K2Na6Mn5O10 (Cm)

The starting structure is that of Na8Cu5O10 (Cm), with Cu replaced by Mn, and the Na on one of its sites replaced by K.

Method
VASP relaxed the atoms and the lattice in PBE+U, with PBE PAW potentials (O, Na_pv, K_sv, Mn_pv), a 520 eV cutoff, Gaussian smearing of 0.05 eV, U = 3.9 eV on Mn d and 3×3×4 k-points along the computed cell's own vectors. r2SCAN was run once at that geometry, with no U, from the same starting spins. The spins are collinear and spin–orbit coupling is left out, so no moment has an orbital part. An atom's moment is the part within a sphere round it, so the atoms' moments needn't add up to the cell's. In a test, such moments on V to Ni lay typically 0.2 to 0.4 μB from measured ordered moments. In a test, a search of spin orders like the one below ended with antiparallel spins for three in four known antiferromagnets, and with parallel ones for seven in eight ferromagnets.

Computing times, on virtual CPUs of a shared Intel Xeon server
Method | k-points | Work | Runs | Total CPU time
PBE+U (VASP) | 3×3×4 | 1 cell of 23 atoms, relaxed | 10 | 14 h
r2SCAN (VASP) | 3×3×4 | 1 cell of 23 atoms, fixed geometry | 1 | 72 min
A total includes any relaxation, mostly from another method's geometry, and further runs for band edges, spin states, other properties or references, whose cells and meshes can differ.

In a metal, r2SCAN tends to overstate moments. The PBE+U formation energy is against the pure elements, each relaxed by the same method but with no U on Mn. It includes the fitted corrections of Wang et al. (2021) that the Materials Project uses: −0.687 eV for each O and −1.668 eV for each Mn. In a test on known compounds, such values lay typically 0.05 eV per atom from measured enthalpies, and over 0.18 in one case of ten. It doesn't show whether the crystal is stable against other compounds.

Structure
The crystal is monoclinic, Cm (No. 8), with a = 9.651 Å, b = 14.053 Å, c = 5.871 Å, β = 114.3°. These and the sites are of the conventional cell, and the computed one has 23 atoms.

Element | Site | Position | Spin moment in PBE+U (μB) | Spin moment in r2SCAN (μB)
O | 4b | 0.1744, 0.3132, 0.5242 | −0.03 | 0.02
O | 2a | 0.5866, 0, 0.5564 | −0.02 | 0.03
O | 4b | 0.2740, 0.0974, 0.9757 | −0.02 | 0.02
O | 4b | 0.2909, 0.2983, 0.0042 | −0.02 | 0.03
O | 2a | 0.7488, 0, 0.0445 | −0.03 | 0.02
O | 4b | 0.1612, 0.1029, 0.4861 | −0.02 | 0.03
Na | 4b | 0.4002, 0.1299, 0.4017 | −0.01 | −0.01
Na | 4b | 0.3642, 0.3823, 0.3793 | −0.01 | −0.01
Na | 2a | 0.5278, 0, 0.1269 | 0.00 | 0.00
Na | 2a | 0.1036, 0, 0.1414 | −0.01 | −0.01
K | 4b | 0.0724, 0.2265, 0.1074 | −0.01 | −0.01
Mn | 4b | 0.2289, 0.2025, 0.7413 | 3.34 | 3.24
Mn | 4b | 0.2076, 0.4030, 0.7856 | 3.61 | 3.40
Mn | 2a | 0.2098, 0, 0.7250 | 3.64 | 3.41

Results
Net spin moment of the 23-atom cell: PBE+U gives 17.01 μB, r2SCAN gives 17.00 μB
Formation energy: PBE+U gives −1.696 eV/atom
Volume: PBE+U gives 15.77 Å³ per atom

In PBE+U the state given has parallel spins, and no gap or one of under 0.1 eV. Its spins started with sizes of 5 μB on Mn. The crystal was first relaxed from a start with parallel spins, and two other patterns of signs were then tried at that geometry. The first state is the one given. The nearest other had antiparallel spins that don't cancel, with a net moment of 4.99 μB for this cell, and lay 2 meV per atom of Mn above it. So small a difference leaves the true order open. The relaxation kept the symmetry of the atoms and their starting spins. Any distortions of under 0.02 Å were then averaged out.